Tetragonal CsRbPb2I6 from first principles

This crystal was built from CsRbPb2Cl6 (P4/mmm; itself made from CsPbCl3 by substitution) by replacing Cl by I.

Method
GPAW relaxed the cell in PBEsol, with GPAW's PBE PAW data sets, plane waves to 600 eV, Gaussian smearing of 0.02 eV. That geometry also served for r2SCAN (VASP). A copy was also relaxed with the machine-learned potential PET-MAD-S 1.6.

Computing times, on virtual CPUs of a shared server
Method | k-points | One run
PBEsol (GPAW) | 5×5×2 | 4 min on 2 CPUs
r2SCAN (VASP) | 5×5×2 | not given
PET-MAD-S 1.6 | n/a | under 1 s on 1 CPU
One run is the wall time to compute the 10-atom cell from scratch, at fixed geometry with those k-points, plus any analysis of its bands, orbitals and charges, which differs between methods.

A machine-learned potential finds that this structure, once disturbed, distorts and gains at least 42 meV per atom. Spin-orbit coupling is left out of the properties listed below, though the crystal holds I and Pb. The formation energy's elemental references include the I2 molecule.

Structure
data_CsRbPb2I6
_symmetry_space_group_name_H-M 'P4/mmm'
_symmetry_Int_Tables_number 123
_cell_length_a 6.227
_cell_length_b 6.227
_cell_length_c 12.531
_cell_angle_alpha 90
_cell_angle_beta 90
_cell_angle_gamma 90
loop_
_atom_site_label
_atom_site_fract_x
_atom_site_fract_y
_atom_site_fract_z
I1 0 0.5 0.2482
I2 0.5 0.5 0
I3 0.5 0.5 0.5
Rb1 0 0 0
Cs1 0 0 0.5
Pb1 0.5 0.5 0.2497

Stability
At 0 K, PET-MAD-S 1.6 finds it unstable, with imaginary vibration at the zone centre (down to 29i cm⁻¹).

Properties
Band gap (eV): PBEsol gives 1.10, r2SCAN gives 1.53
Formation energy (eV/atom): PBEsol gives −1.146, PET-MAD-S 1.6 gives −1.282
Volume per atom (Å³): PBEsol gives 48.58, PET-MAD-S 1.6 gives 50.87
Harmonic-mean electron mass (m_e): PBEsol gives 0.146

In PBEsol the gap is direct; the valence edge is mainly I p and Pb s; the conduction edge is mainly Pb p.